Relaxed structures from a DFT study of Ir on Al's site in AlN (P63mc)

They can include metastable forms and reference structures, such as a clean host or a free molecule. Learned potentials proposed many of the starting structures, and made any amorphous part.

A periodic cell (Al31IrN32, charge +1, net moment 1 μB), relaxed in DD-RSH-CAM:
64
Lattice="7.7677 2.6908 -4.9791 -1.5535 8.0724 -4.9791 7.7677 2.6908 4.9791" pbc="T T T"
N 4.661 9.874 -8.048
N 7.771 9.856 -8.036
Al 3.113 8.97 -7.459
Al 6.209 8.972 -7.457
N 4.646 6.286 -5.563
N 7.715 6.385 -5.58
N 3.137 8.972 -5.563
N 6.21 8.981 -5.562
N 9.321 8.971 -5.563
N 10.872 11.658 -5.562
Ir 7.817 4.455 -5.149
Al 3.098 7.18 -4.972
Al 9.341 7.2 -4.95
Al 4.67 9.876 -4.974
Al 7.766 9.86 -4.978
Al 10.87 9.868 -4.965
Al 12.416 12.527 -4.95
Al 4.597 4.518 -4.943
Al 0.029 7.106 -4.94
Al 6.153 7.212 -4.943
N 1.549 4.483 -3.074
N 4.647 4.491 -3.057
N 7.78 4.477 -3.11
N 10.885 4.486 -3.057
N 3.102 7.178 -3.074
N 6.201 7.183 -3.057
N 9.314 7.17 -3.069
N 12.411 7.185 -3.087
N 4.659 9.87 -3.074
N 7.77 9.853 -3.083
N 10.866 9.871 -3.068
N 13.965 9.875 -3.087
Al -0.017 3.633 -2.514
Al 3.097 3.582 -2.478
Al 6.196 3.587 -2.487
Al 9.345 3.573 -2.48
Al 1.563 6.275 -2.478
Al 4.649 6.285 -2.473
Al 7.758 6.294 -2.487
Al 10.869 6.281 -2.478
Al 3.114 8.961 -2.478
Al 6.214 8.98 -2.478
Al 9.323 8.963 -2.48
Al 12.418 8.974 -2.485
N 1.724 0.799 -0.601
N 3.096 3.579 -0.578
N 6.22 3.602 -0.578
N 9.313 3.592 -0.575
N 4.65 6.284 -0.582
N 7.758 6.266 -0.578
N 10.861 6.275 -0.583
N 13.861 6.27 -0.601
N 9.334 8.941 -0.584
N 6.215 8.982 -0.578
Al 3.181 1.803 0.04
Al 4.651 4.497 -0.003
Al 7.768 4.484 0.033
Al 10.879 4.488 0.001
Al 6.198 7.176 -0.003
Al 9.317 7.162 0.005
N 10.887 4.488 1.896
N 7.774 4.48 2.02
Al 6.166 3.579 2.465
Al 9.379 3.554 2.464

A periodic cell (Al31IrN32, net moment 2 μB), relaxed in DD-RSH-CAM:
64
Lattice="7.7677 2.6908 -4.9791 -1.5535 8.0724 -4.9791 7.7677 2.6908 4.9791" pbc="T T T"
N 4.658 9.867 -8.047
N 7.77 9.858 -8.039
Al 3.11 8.969 -7.456
Al 6.209 8.974 -7.457
N 4.659 6.279 -5.562
N 7.76 6.494 -5.595
N 3.137 8.972 -5.562
N 6.204 8.998 -5.565
N 9.338 8.989 -5.563
N 10.865 11.635 -5.563
Ir 7.775 4.482 -5.102
Al 4.613 4.489 -4.959
Al 0.018 7.133 -4.955
Al 3.103 7.177 -4.978
Al 6.184 7.214 -4.958
Al 9.341 7.207 -4.959
Al 4.666 9.876 -4.976
Al 7.771 9.861 -4.982
Al 10.875 9.865 -4.965
Al 12.411 12.523 -4.96
N 1.557 4.488 -3.082
N 4.649 4.488 -3.063
N 7.768 4.485 -3.056
N 10.883 4.485 -3.06
N 3.106 7.175 -3.081
N 6.205 7.183 -3.063
N 9.319 7.177 -3.067
N 12.413 7.183 -3.087
N 4.659 9.86 -3.083
N 7.769 9.854 -3.087
N 10.872 9.868 -3.065
N 13.967 9.875 -3.087
Al -0.006 3.643 -2.485
Al 3.1 3.583 -2.482
Al 6.2 3.584 -2.488
Al 9.334 3.58 -2.483
Al 1.564 6.278 -2.478
Al 4.655 6.281 -2.482
Al 7.763 6.292 -2.487
Al 10.868 6.279 -2.478
Al 3.112 8.959 -2.478
Al 6.214 8.977 -2.481
Al 9.323 8.966 -2.477
Al 12.426 8.97 -2.482
N 1.744 0.785 -0.615
N 3.108 3.587 -0.583
N 6.217 3.601 -0.574
N 9.312 3.592 -0.573
N 13.792 6.176 -0.617
N 4.655 6.28 -0.586
N 7.757 6.269 -0.574
N 10.845 6.271 -0.586
N 9.333 8.94 -0.583
N 6.215 8.968 -0.583
Al 3.151 1.798 0.024
Al 4.655 4.493 -0.001
Al 7.766 4.485 0.04
Al 10.88 4.483 -0.003
Al 6.203 7.175 -0.001
Al 9.315 7.164 0.004
N 10.886 4.488 1.892
N 7.766 4.485 2.022
Al 6.163 3.564 2.495
Al 9.37 3.558 2.491

A periodic cell (Al31IrN32, charge -1, net moment 3 μB), relaxed in DD-RSH-CAM:
64
Lattice="7.7677 2.6908 -4.9791 -1.5535 8.0724 -4.9791 7.7677 2.6908 4.9791" pbc="T T T"
N 4.655 9.872 -8.053
N 7.774 9.862 -8.049
Al 3.106 8.972 -7.459
Al 6.211 8.977 -7.464
N 7.76 6.479 -5.65
N 4.655 6.281 -5.566
N 3.134 8.967 -5.564
N 6.204 8.997 -5.57
N 9.342 8.98 -5.565
N 10.875 11.636 -5.565
Al 3.104 7.176 -4.98
Al 6.209 7.194 -4.982
Al 9.317 7.183 -4.98
Al 4.661 9.867 -4.967
Al 7.776 9.853 -4.975
Al 10.876 9.865 -4.973
Al 12.419 12.556 -4.98
Ir 7.771 4.481 -4.881
N 1.566 4.491 -3.084
N 4.656 4.483 -3.074
N 10.881 4.48 -3.07
N 3.11 7.173 -3.081
N 6.212 7.18 -3.074
N 9.313 7.177 -3.074
N 12.403 7.189 -3.088
N 7.766 9.846 -3.089
N 4.66 9.851 -3.084
N 10.867 9.87 -3.072
N 13.956 9.88 -3.088
N 7.768 4.484 -2.753
Al 3.103 3.585 -2.487
Al 1.561 6.274 -2.48
Al 4.665 6.276 -2.493
Al 10.865 6.277 -2.485
Al 3.114 8.964 -2.48
Al 6.214 8.973 -2.487
Al 9.318 8.968 -2.48
Al 12.422 8.972 -2.484
Al 6.197 3.582 -2.447
Al 9.34 3.577 -2.444
Al 7.764 6.296 -2.446
N 1.732 0.793 -0.671
N 13.803 6.183 -0.671
N 3.104 3.586 -0.588
N 4.658 6.279 -0.594
N 10.845 6.272 -0.591
N 9.336 8.946 -0.585
N 6.213 8.972 -0.589
N 6.178 3.578 -0.547
N 9.351 3.57 -0.546
N 7.758 6.313 -0.547
Al 3.122 1.786 0
Al 4.644 4.49 0.008
Al 7.765 4.485 -0.042
Al 10.89 4.483 0.005
Al 6.201 7.187 0.008
Al 9.32 7.174 0.012
Al 12.408 7.17 -0.003
Al 7.781 9.856 0
N 7.764 4.486 1.884
N 10.891 4.495 1.89
Al 6.199 3.585 2.467
Al 9.332 3.581 2.464
Al 7.762 6.293 2.467

A periodic cell (Al31IrN32, charge -2, net moment 2 μB), relaxed in DD-RSH-CAM:
64
Lattice="7.7677 2.6908 -4.9791 -1.5535 8.0724 -4.9791 7.7677 2.6908 4.9791" pbc="T T T"
N 4.649 9.839 -8.038
N 7.786 9.829 -8.034
Al 6.214 8.953 -7.45
Al 3.099 8.951 -7.444
N 7.759 6.413 -5.68
N 4.65 6.267 -5.555
N 6.206 8.963 -5.558
N 3.115 8.946 -5.549
N 9.349 8.94 -5.55
N 10.899 11.623 -5.55
Al 6.236 7.134 -4.98
Al 9.288 7.118 -4.975
Al -0.008 7.195 -4.975
Al 3.101 7.162 -4.965
Al 4.653 9.836 -4.958
Al 7.783 9.819 -4.963
Al 10.878 9.846 -4.964
Al 12.446 12.588 -4.975
Ir 7.767 4.465 -4.516
N 1.572 4.469 -3.08
N 4.647 4.464 -3.061
N 10.9 4.46 -3.056
N 3.112 7.155 -3.062
N 6.21 7.171 -3.061
N 9.324 7.171 -3.058
N 12.402 7.179 -3.082
N 4.668 9.831 -3.081
N 7.766 9.824 -3.082
N 10.866 9.853 -3.063
N 13.95 9.861 -3.082
Al 3.099 3.565 -2.476
N 7.775 4.463 -2.477
Al 1.564 6.241 -2.465
Al 4.669 6.256 -2.483
Al 10.874 6.259 -2.471
Al 3.13 8.952 -2.464
Al 6.214 8.961 -2.476
Al 9.317 8.959 -2.465
Al 12.422 8.955 -2.472
Al 6.178 3.547 -2.434
Al 9.369 3.542 -2.43
Al 7.769 6.304 -2.433
N 1.687 0.802 -0.698
N 13.846 6.193 -0.701
N 3.098 3.566 -0.579
N 4.663 6.26 -0.585
N 10.86 6.262 -0.579
N 9.33 8.947 -0.57
N 6.213 8.961 -0.58
N 6.144 3.536 -0.53
N 9.398 3.526 -0.528
N 7.762 6.338 -0.53
Al 7.77 4.464 -0.149
Al 3.07 1.764 0.004
Al 4.634 4.465 0.02
Al 10.909 4.467 0.016
Al 12.459 7.15 -0.002
Al 6.203 7.181 0.02
Al 9.328 7.171 0.022
N 7.766 4.468 1.817
N 10.895 4.48 1.896
Al 6.223 3.582 2.458
Al 9.308 3.578 2.459
Al 7.761 6.246 2.459

A periodic cell (Al31IrN32, charge -3, net moment 1 μB), relaxed in DD-RSH-CAM:
64
Lattice="7.7677 2.6908 -4.9791 -1.5535 8.0724 -4.9791 7.7677 2.6908 4.9791" pbc="T T T"
N 7.782 9.84 -8.052
N 4.63 9.843 -8.05
Al 6.205 8.972 -7.47
Al 3.073 8.97 -7.445
N 7.742 6.441 -5.74
N 4.631 6.282 -5.57
N 9.338 8.925 -5.556
N 6.189 8.973 -5.579
N 10.89 11.606 -5.551
N 3.083 8.967 -5.55
Al 6.23 7.135 -5.005
Al -0.033 7.233 -4.99
Al 3.081 7.185 -4.973
Al 4.63 9.841 -4.966
Al 7.779 9.828 -5
Al 10.86 9.838 -4.972
Al 12.423 12.594 -4.986
Al 9.265 7.056 -4.947
Ir 7.977 4.59 -4.489
N 1.558 4.483 -3.114
N 4.627 4.478 -3.081
N 3.106 7.163 -3.071
N 6.204 7.187 -3.087
N 12.399 7.204 -3.097
N 4.674 9.838 -3.093
N 7.76 9.84 -3.116
N 10.858 9.876 -3.07
N 13.936 9.881 -3.114
N 10.946 4.482 -3.029
N 9.346 7.225 -3.036
Al 3.079 3.58 -2.497
Al 9.342 3.596 -2.51
Al 1.553 6.245 -2.469
Al 4.668 6.266 -2.503
Al 7.787 6.281 -2.513
Al 10.88 6.283 -2.47
Al 3.142 8.96 -2.459
Al 6.217 8.973 -2.497
Al 9.308 8.992 -2.467
Al 12.412 8.975 -2.488
Al 6.139 3.544 -2.449
N 7.695 4.438 -2.449
N 1.693 0.81 -0.766
N 13.755 6.159 -0.713
N 9.392 3.534 -0.57
N 3.099 3.589 -0.607
N 4.654 6.27 -0.604
N 10.83 6.281 -0.587
N 7.748 6.355 -0.573
N 6.2 8.977 -0.599
N 9.309 8.977 -0.576
N 6.11 3.531 -0.538
Al 7.749 4.47 -0.231
Al 2.992 1.809 0.034
Al 4.623 4.476 0.008
Al 10.898 4.477 -0.023
Al 6.196 7.193 -0.014
Al 9.302 7.191 -0.011
Al 12.436 7.156 -0.017
N 7.745 4.477 1.775
N 10.884 4.5 1.859
Al 9.293 3.597 2.407
Al 7.749 6.256 2.413
Al 6.212 3.591 2.468

A periodic cell (Al31IrN32, charge -4), relaxed in DD-RSH-CAM:
64
Lattice="7.7677 2.6908 -4.9791 -1.5535 8.0724 -4.9791 7.7677 2.6908 4.9791" pbc="T T T"
N 4.63 9.841 -8.027
N 7.806 9.751 -7.96
Al 3.058 8.976 -7.428
Al 6.203 8.953 -7.445
N 7.718 6.511 -5.69
N 4.617 6.292 -5.558
N 6.156 8.989 -5.568
N 9.372 8.934 -5.54
N 3.071 8.976 -5.533
N 10.922 11.616 -5.54
Al 7.778 9.822 -5.052
Al 9.269 7.078 -4.961
Al 3.053 7.195 -4.967
Al 6.205 7.17 -4.995
Al 4.609 9.856 -4.961
Al 10.874 9.855 -4.955
Al 12.472 12.631 -4.962
Al -0.118 7.334 -4.912
Ir 8.167 4.25 -4.584
N 7.756 9.81 -3.177
N 1.57 4.456 -3.089
N 4.632 4.48 -3.085
N 3.114 7.16 -3.06
N 6.194 7.186 -3.085
N 12.391 7.209 -3.094
N 4.683 9.85 -3.087
N 10.847 9.871 -3.052
N 13.924 9.865 -3.095
N 10.985 4.492 -2.98
N 9.319 7.198 -3.048
Al 9.304 3.586 -2.605
Al 3.092 3.557 -2.497
Al 6.166 3.562 -2.468
N 7.667 4.531 -2.476
Al 4.668 6.263 -2.492
Al 7.756 6.315 -2.471
Al 10.874 6.279 -2.466
Al 6.224 8.982 -2.497
Al 12.4 8.974 -2.473
Al 1.576 6.217 -2.441
Al 3.161 8.962 -2.442
Al 9.282 8.991 -2.449
N 1.796 0.747 -0.951
N 13.75 6.188 -0.708
N 9.379 3.543 -0.589
N 3.097 3.591 -0.605
N 4.659 6.269 -0.594
N 10.82 6.301 -0.589
N 6.197 8.961 -0.605
N 9.287 8.98 -0.554
N 6.108 3.54 -0.549
N 7.747 6.377 -0.549
Al 7.745 4.487 -0.265
Al 10.908 4.481 -0.073
Al 4.62 4.472 0.009
Al 6.195 7.201 0.008
Al 9.296 7.208 0.016
Al 12.42 7.169 -0.016
Al 2.902 1.802 0.068
N 7.734 4.494 1.755
N 10.908 4.507 1.801
Al 9.306 3.586 2.282
Al 6.216 3.601 2.472
Al 7.747 6.255 2.47

A periodic cell (Al31IrN32, charge +1, atomic moments summing to 0.8 μB), relaxed in r2SCAN:
64
Lattice="7.7677 2.6908 -4.9791 -1.5535 8.0724 -4.9791 7.7677 2.6908 4.9791" pbc="T T T"
N 4.664 9.863 -8.039
N 7.774 9.868 -8.043
Al 3.11 8.966 -7.454
Al 6.22 8.971 -7.455
N 4.666 6.275 -5.557
N 7.8 6.387 -5.587
N 3.138 8.972 -5.56
N 6.226 8.97 -5.562
N 9.328 8.971 -5.561
N 10.862 11.638 -5.564
Ir 7.723 4.434 -5.154
Al 3.11 7.183 -4.965
Al 4.68 9.865 -4.978
Al 7.774 9.863 -4.976
Al 10.875 9.859 -4.96
Al 4.579 4.503 -4.937
Al 0.023 7.144 -4.947
Al 6.188 7.198 -4.946
Al 9.371 7.199 -4.943
Al 12.399 12.499 -4.941
N 1.558 4.491 -3.082
N 4.651 4.493 -3.056
N 7.759 4.476 -3.089
N 10.886 4.49 -3.055
N 3.11 7.173 -3.073
N 6.213 7.181 -3.061
N 9.321 7.177 -3.062
N 12.415 7.19 -3.088
N 4.666 9.856 -3.08
N 7.776 9.866 -3.078
N 10.876 9.869 -3.063
N 13.977 9.875 -3.082
Al 0.003 3.632 -2.517
Al 3.103 3.585 -2.479
Al 6.19 3.578 -2.48
Al 9.341 3.582 -2.481
Al 1.567 6.281 -2.479
Al 4.658 6.287 -2.471
Al 7.765 6.294 -2.486
Al 10.872 6.284 -2.474
Al 3.115 8.956 -2.48
Al 6.224 8.978 -2.481
Al 9.329 8.973 -2.477
Al 12.429 8.977 -2.481
N 1.715 0.87 -0.606
N 3.121 3.595 -0.582
N 6.226 3.594 -0.576
N 9.313 3.591 -0.575
N 13.787 6.195 -0.614
N 4.664 6.291 -0.578
N 7.757 6.268 -0.578
N 10.842 6.281 -0.585
N 6.217 8.989 -0.577
N 9.333 8.971 -0.583
Al 3.184 1.827 0.04
Al 4.667 4.503 -0.006
Al 7.768 4.482 0.031
Al 10.877 4.491 -0.005
Al 6.207 7.183 0.001
Al 9.309 7.179 0.001
N 10.889 4.492 1.89
N 7.76 4.48 2.011
Al 6.156 3.561 2.457
Al 9.371 3.575 2.466
